Relaxed structures: Zr4Ir4Si3Ge

A uniaxial stress strained Zr4Ir4Si3Ge along [100]. Positive strain is tensile. Indices refer to the conventional cell of the ordered crystal (Pm). The atoms and the rest of the lattice relaxed, so that the only stress is the imposed one.

Zr4Ir4Si3Ge (Pm), relaxed in HSE06:
{"group": "Pm", "cell": {"a": 6.56, "b": 3.969, "c": 7.406, "beta": 90.19}, "sites": [["Ge", "1a", 0.2712, 0, 0.118], ["Ir", "1a", 0.1489, 0, 0.4439], ["Ir", "1a", 0.6544, 0, 0.0664], ["Ir", "1b", 0.3564, 0.5, 0.9232], ["Ir", "1b", 0.8488, 0.5, 0.5648], ["Si", "1a", 0.779, 0, 0.3842], ["Si", "1b", 0.2187, 0.5, 0.6175], ["Si", "1b", 0.7239, 0.5, 0.8821], ["Zr", "1a", 0.0161, 0, 0.817], ["Zr", "1a", 0.5174, 0, 0.6844], ["Zr", "1b", 0.4848, 0.5, 0.3136], ["Zr", "1b", 0.9804, 0.5, 0.1849]]}

Zr4Ir4Si3Ge (Pm), relaxed in HISS (doubtful: the cells may be in different spin or electronic states, so their differences needn't come from the stated change):
{"group": "Pm", "cell": {"a": 6.536, "b": 3.961, "c": 7.389, "beta": 90.24}, "sites": [["Ge", "1a", 0.2691, 0, 0.1175], ["Ir", "1a", 0.1524, 0, 0.4466], ["Ir", "1a", 0.6517, 0, 0.0688], ["Ir", "1b", 0.3583, 0.5, 0.9207], ["Ir", "1b", 0.8465, 0.5, 0.5617], ["Si", "1a", 0.7821, 0, 0.3829], ["Si", "1b", 0.2136, 0.5, 0.6196], ["Si", "1b", 0.7271, 0.5, 0.8833], ["Zr", "1a", 0.0149, 0, 0.8196], ["Zr", "1a", 0.5176, 0, 0.6874], ["Zr", "1b", 0.485, 0.5, 0.3099], ["Zr", "1b", 0.9815, 0.5, 0.182]]}

Zr4Ir4Si3Ge (Pm), -1.5% uniaxial strain along [100], relaxed in r2SCAN:
{"group": "Pm", "cell": {"a": 6.481, "b": 3.999, "c": 7.463, "beta": 90.18}, "sites": [["Ge", "1a", 0.2727, 0, 0.1191], ["Ir", "1a", 0.1507, 0, 0.4437], ["Ir", "1a", 0.6586, 0, 0.0653], ["Ir", "1b", 0.3518, 0.5, 0.9246], ["Ir", "1b", 0.8463, 0.5, 0.5651], ["Si", "1a", 0.7786, 0, 0.3837], ["Si", "1b", 0.2201, 0.5, 0.6172], ["Si", "1b", 0.7225, 0.5, 0.8812], ["Zr", "1a", 0.0179, 0, 0.8169], ["Zr", "1a", 0.5186, 0, 0.6824], ["Zr", "1b", 0.4834, 0.5, 0.3163], ["Zr", "1b", 0.9789, 0.5, 0.1846]]}

Zr4Ir4Si3Ge (Pm), -1.5% uniaxial strain along [100], relaxed in PBEsol:
{"group": "Pm", "cell": {"a": 6.432, "b": 3.979, "c": 7.433, "beta": 90.2}, "sites": [["Ge", "1a", 0.2716, 0, 0.1206], ["Ir", "1a", 0.1503, 0, 0.4443], ["Ir", "1a", 0.6585, 0, 0.0635], ["Ir", "1b", 0.3516, 0.5, 0.9273], ["Ir", "1b", 0.8465, 0.5, 0.5639], ["Si", "1a", 0.7769, 0, 0.3821], ["Si", "1b", 0.2221, 0.5, 0.6185], ["Si", "1b", 0.7238, 0.5, 0.8797], ["Zr", "1a", 0.019, 0, 0.8171], ["Zr", "1a", 0.5194, 0, 0.6817], ["Zr", "1b", 0.4822, 0.5, 0.3171], ["Zr", "1b", 0.9781, 0.5, 0.1842]]}

Zr4Ir4Si3Ge (Pm), -1.5% uniaxial strain along [100], relaxed in HSE06:
{"group": "Pm", "cell": {"a": 6.462, "b": 3.988, "c": 7.43, "beta": 90.18}, "sites": [["Ge", "1a", 0.2711, 0, 0.1186], ["Ir", "1a", 0.1508, 0, 0.4449], ["Ir", "1a", 0.6562, 0, 0.0651], ["Ir", "1b", 0.3542, 0.5, 0.9241], ["Ir", "1b", 0.847, 0.5, 0.5641], ["Si", "1a", 0.7785, 0, 0.3835], ["Si", "1b", 0.2189, 0.5, 0.6181], ["Si", "1b", 0.724, 0.5, 0.8815], ["Zr", "1a", 0.0174, 0, 0.8173], ["Zr", "1a", 0.5183, 0, 0.6838], ["Zr", "1b", 0.4839, 0.5, 0.3141], ["Zr", "1b", 0.9797, 0.5, 0.1849]]}

Zr4Ir4Si3Ge (Pm), -1.5% uniaxial strain along [100], relaxed in HISS (doubtful: the cells may be in different spin or electronic states, so their differences needn't come from the stated change):
{"group": "Pm", "cell": {"a": 6.437, "b": 3.98, "c": 7.414, "beta": 90.22}, "sites": [["Ge", "1a", 0.268, 0, 0.1177], ["Ir", "1a", 0.1547, 0, 0.4478], ["Ir", "1a", 0.6523, 0, 0.0691], ["Ir", "1b", 0.3572, 0.5, 0.9209], ["Ir", "1b", 0.844, 0.5, 0.56], ["Si", "1a", 0.7828, 0, 0.3819], ["Si", "1b", 0.2135, 0.5, 0.6201], ["Si", "1b", 0.7283, 0.5, 0.8833], ["Zr", "1a", 0.0157, 0, 0.8201], ["Zr", "1a", 0.5183, 0, 0.6883], ["Zr", "1b", 0.4841, 0.5, 0.3095], ["Zr", "1b", 0.9811, 0.5, 0.1812]]}

Zr4Ir4Si3Ge (Pm), -3% uniaxial strain along [100], relaxed in r2SCAN:
{"group": "Pm", "cell": {"a": 6.382, "b": 4.02, "c": 7.489, "beta": 90.17}, "sites": [["Ge", "1a", 0.2724, 0, 0.1196], ["Ir", "1a", 0.1525, 0, 0.4446], ["Ir", "1a", 0.6604, 0, 0.0641], ["Ir", "1b", 0.3495, 0.5, 0.9256], ["Ir", "1b", 0.8445, 0.5, 0.5643], ["Si", "1a", 0.7779, 0, 0.3829], ["Si", "1b", 0.2207, 0.5, 0.6178], ["Si", "1b", 0.7229, 0.5, 0.8806], ["Zr", "1a", 0.0192, 0, 0.817], ["Zr", "1a", 0.5198, 0, 0.682], ["Zr", "1b", 0.4822, 0.5, 0.3168], ["Zr", "1b", 0.9781, 0.5, 0.1845]]}

Zr4Ir4Si3Ge (Pm), -3% uniaxial strain along [100], relaxed in PBEsol:
{"group": "Pm", "cell": {"a": 6.334, "b": 4.001, "c": 7.459, "beta": 90.19}, "sites": [["Ge", "1a", 0.271, 0, 0.121], ["Ir", "1a", 0.1521, 0, 0.4451], ["Ir", "1a", 0.6602, 0, 0.0626], ["Ir", "1b", 0.3495, 0.5, 0.9281], ["Ir", "1b", 0.8447, 0.5, 0.5632], ["Si", "1a", 0.7762, 0, 0.3814], ["Si", "1b", 0.2228, 0.5, 0.619], ["Si", "1b", 0.7245, 0.5, 0.8793], ["Zr", "1a", 0.0202, 0, 0.8171], ["Zr", "1a", 0.5206, 0, 0.6817], ["Zr", "1b", 0.481, 0.5, 0.3173], ["Zr", "1b", 0.9773, 0.5, 0.1843]]}

Zr4Ir4Si3Ge (Pm), -3% uniaxial strain along [100], relaxed in HSE06:
{"group": "Pm", "cell": {"a": 6.364, "b": 4.008, "c": 7.456, "beta": 90.16}, "sites": [["Ge", "1a", 0.2716, 0, 0.1196], ["Ir", "1a", 0.1526, 0, 0.4457], ["Ir", "1a", 0.6594, 0, 0.0631], ["Ir", "1b", 0.3507, 0.5, 0.9259], ["Ir", "1b", 0.8451, 0.5, 0.5636], ["Si", "1a", 0.7777, 0, 0.3827], ["Si", "1b", 0.22, 0.5, 0.6187], ["Si", "1b", 0.7234, 0.5, 0.8803], ["Zr", "1a", 0.019, 0, 0.8175], ["Zr", "1a", 0.5195, 0, 0.6825], ["Zr", "1b", 0.4825, 0.5, 0.3159], ["Zr", "1b", 0.9785, 0.5, 0.1847]]}

Zr4Ir4Si3Ge (Pm), -3% uniaxial strain along [100], relaxed in HISS (doubtful: the cells may be in different spin or electronic states, so their differences needn't come from the stated change):
{"group": "Pm", "cell": {"a": 6.339, "b": 3.995, "c": 7.432, "beta": 90.15}, "sites": [["Ge", "1a", 0.271, 0, 0.1194], ["Ir", "1a", 0.153, 0, 0.4462], ["Ir", "1a", 0.6582, 0, 0.0633], ["Ir", "1b", 0.3516, 0.5, 0.9254], ["Ir", "1b", 0.8452, 0.5, 0.5631], ["Si", "1a", 0.7781, 0, 0.3825], ["Si", "1b", 0.2189, 0.5, 0.6193], ["Si", "1b", 0.7238, 0.5, 0.8804], ["Zr", "1a", 0.0186, 0, 0.8181], ["Zr", "1a", 0.5194, 0, 0.6828], ["Zr", "1b", 0.483, 0.5, 0.315], ["Zr", "1b", 0.9792, 0.5, 0.1844]]}

Zr4Ir4Si3Ge (Pm), -4.5% uniaxial strain along [100], relaxed in r2SCAN:
{"group": "Pm", "cell": {"a": 6.283, "b": 4.042, "c": 7.519, "beta": 90.16}, "sites": [["Ge", "1a", 0.2719, 0, 0.1202], ["Ir", "1a", 0.1543, 0, 0.4455], ["Ir", "1a", 0.6624, 0, 0.0631], ["Ir", "1b", 0.3471, 0.5, 0.9266], ["Ir", "1b", 0.8426, 0.5, 0.5636], ["Si", "1a", 0.7772, 0, 0.3821], ["Si", "1b", 0.2214, 0.5, 0.6183], ["Si", "1b", 0.7235, 0.5, 0.8801], ["Zr", "1a", 0.0205, 0, 0.8173], ["Zr", "1a", 0.5211, 0, 0.6816], ["Zr", "1b", 0.4809, 0.5, 0.3175], ["Zr", "1b", 0.9771, 0.5, 0.1842]]}

Zr4Ir4Si3Ge (Pm), -4.5% uniaxial strain along [100], relaxed in PBEsol:
{"group": "Pm", "cell": {"a": 6.236, "b": 4.024, "c": 7.486, "beta": 90.18}, "sites": [["Ge", "1a", 0.2702, 0, 0.1214], ["Ir", "1a", 0.1539, 0, 0.446], ["Ir", "1a", 0.6619, 0, 0.0617], ["Ir", "1b", 0.3474, 0.5, 0.929], ["Ir", "1b", 0.8428, 0.5, 0.5624], ["Si", "1a", 0.7753, 0, 0.3808], ["Si", "1b", 0.2237, 0.5, 0.6194], ["Si", "1b", 0.7254, 0.5, 0.8789], ["Zr", "1a", 0.0214, 0, 0.8171], ["Zr", "1a", 0.5218, 0, 0.6816], ["Zr", "1b", 0.4798, 0.5, 0.3175], ["Zr", "1b", 0.9764, 0.5, 0.1842]]}

Zr4Ir4Si3Ge (Pm), -4.5% uniaxial strain along [100], relaxed in HSE06:
{"group": "Pm", "cell": {"a": 6.266, "b": 4.029, "c": 7.486, "beta": 90.15}, "sites": [["Ge", "1a", 0.2717, 0, 0.1206], ["Ir", "1a", 0.1544, 0, 0.4464], ["Ir", "1a", 0.6622, 0, 0.0616], ["Ir", "1b", 0.3476, 0.5, 0.9274], ["Ir", "1b", 0.8429, 0.5, 0.5629], ["Si", "1a", 0.777, 0, 0.3817], ["Si", "1b", 0.2209, 0.5, 0.6193], ["Si", "1b", 0.7233, 0.5, 0.8793], ["Zr", "1a", 0.0204, 0, 0.8179], ["Zr", "1a", 0.5208, 0, 0.6814], ["Zr", "1b", 0.4812, 0.5, 0.3175], ["Zr", "1b", 0.9774, 0.5, 0.184]]}

Zr4Ir4Si3Ge (Pm), -4.5% uniaxial strain along [100], relaxed in HISS (doubtful: the cells may be in different spin or electronic states, so their differences needn't come from the stated change):
{"group": "Pm", "cell": {"a": 6.241, "b": 4.016, "c": 7.463, "beta": 90.15}, "sites": [["Ge", "1a", 0.2715, 0, 0.1206], ["Ir", "1a", 0.1547, 0, 0.4467], ["Ir", "1a", 0.6615, 0, 0.0615], ["Ir", "1b", 0.3481, 0.5, 0.9272], ["Ir", "1b", 0.8431, 0.5, 0.5626], ["Si", "1a", 0.7772, 0, 0.3815], ["Si", "1b", 0.2202, 0.5, 0.6198], ["Si", "1b", 0.7234, 0.5, 0.8792], ["Zr", "1a", 0.0202, 0, 0.8184], ["Zr", "1a", 0.5206, 0, 0.6813], ["Zr", "1b", 0.4816, 0.5, 0.3173], ["Zr", "1b", 0.9779, 0.5, 0.1837]]}

Zr4Ir4Si3Ge (Pm), -4.5% uniaxial strain along [100], other dimensions held, relaxed in r2SCAN:
{"group": "Pm", "cell": {"a": 6.283, "b": 3.98, "c": 7.437, "beta": 90.18}, "sites": [["Ge", "1a", 0.2713, 0, 0.1207], ["Ir", "1a", 0.1531, 0, 0.4446], ["Ir", "1a", 0.6611, 0, 0.0632], ["Ir", "1b", 0.3484, 0.5, 0.9273], ["Ir", "1b", 0.8438, 0.5, 0.5638], ["Si", "1a", 0.7764, 0, 0.3817], ["Si", "1b", 0.2224, 0.5, 0.6187], ["Si", "1b", 0.7241, 0.5, 0.8796], ["Zr", "1a", 0.0203, 0, 0.8174], ["Zr", "1a", 0.5209, 0, 0.6812], ["Zr", "1b", 0.4809, 0.5, 0.3178], ["Zr", "1b", 0.9772, 0.5, 0.184]]}

Zr4Ir4Si3Ge (Pm), -4.5% uniaxial strain along [100], other dimensions held, relaxed in PBEsol:
{"group": "Pm", "cell": {"a": 6.236, "b": 3.958, "c": 7.408, "beta": 90.2}, "sites": [["Ge", "1a", 0.2696, 0, 0.1219], ["Ir", "1a", 0.1527, 0, 0.4451], ["Ir", "1a", 0.6605, 0, 0.062], ["Ir", "1b", 0.3487, 0.5, 0.9293], ["Ir", "1b", 0.8441, 0.5, 0.5627], ["Si", "1a", 0.7746, 0, 0.3804], ["Si", "1b", 0.2244, 0.5, 0.6199], ["Si", "1b", 0.7261, 0.5, 0.8785], ["Zr", "1a", 0.0213, 0, 0.8175], ["Zr", "1a", 0.5217, 0, 0.6811], ["Zr", "1b", 0.4797, 0.5, 0.3178], ["Zr", "1b", 0.9764, 0.5, 0.1838]]}

Zr4Ir4Si3Ge (Pm), -4.5% uniaxial strain along [100], other dimensions held, relaxed in HSE06:
{"group": "Pm", "cell": {"a": 6.266, "b": 3.967, "c": 7.407, "beta": 90.19}, "sites": [["Ge", "1a", 0.2711, 0, 0.1209], ["Ir", "1a", 0.1531, 0, 0.4454], ["Ir", "1a", 0.6608, 0, 0.062], ["Ir", "1b", 0.3489, 0.5, 0.9279], ["Ir", "1b", 0.8443, 0.5, 0.5633], ["Si", "1a", 0.7762, 0, 0.3814], ["Si", "1b", 0.222, 0.5, 0.6195], ["Si", "1b", 0.724, 0.5, 0.8791], ["Zr", "1a", 0.0202, 0, 0.8178], ["Zr", "1a", 0.5206, 0, 0.6811], ["Zr", "1b", 0.4812, 0.5, 0.3176], ["Zr", "1b", 0.9775, 0.5, 0.1842]]}

Zr4Ir4Si3Ge (Pm), -4.5% uniaxial strain along [100], other dimensions held, relaxed in HISS (doubtful: the cells may be in different spin or electronic states, so their differences needn't come from the stated change):
{"group": "Pm", "cell": {"a": 6.241, "b": 3.962, "c": 7.391, "beta": 90.24}, "sites": [["Ge", "1a", 0.2711, 0, 0.1209], ["Ir", "1a", 0.1534, 0, 0.4457], ["Ir", "1a", 0.6605, 0, 0.0618], ["Ir", "1b", 0.3492, 0.5, 0.9278], ["Ir", "1b", 0.8444, 0.5, 0.5631], ["Si", "1a", 0.7764, 0, 0.3813], ["Si", "1b", 0.2213, 0.5, 0.6199], ["Si", "1b", 0.7238, 0.5, 0.879], ["Zr", "1a", 0.0199, 0, 0.8181], ["Zr", "1a", 0.5204, 0, 0.6811], ["Zr", "1b", 0.4816, 0.5, 0.3174], ["Zr", "1b", 0.978, 0.5, 0.184]]}
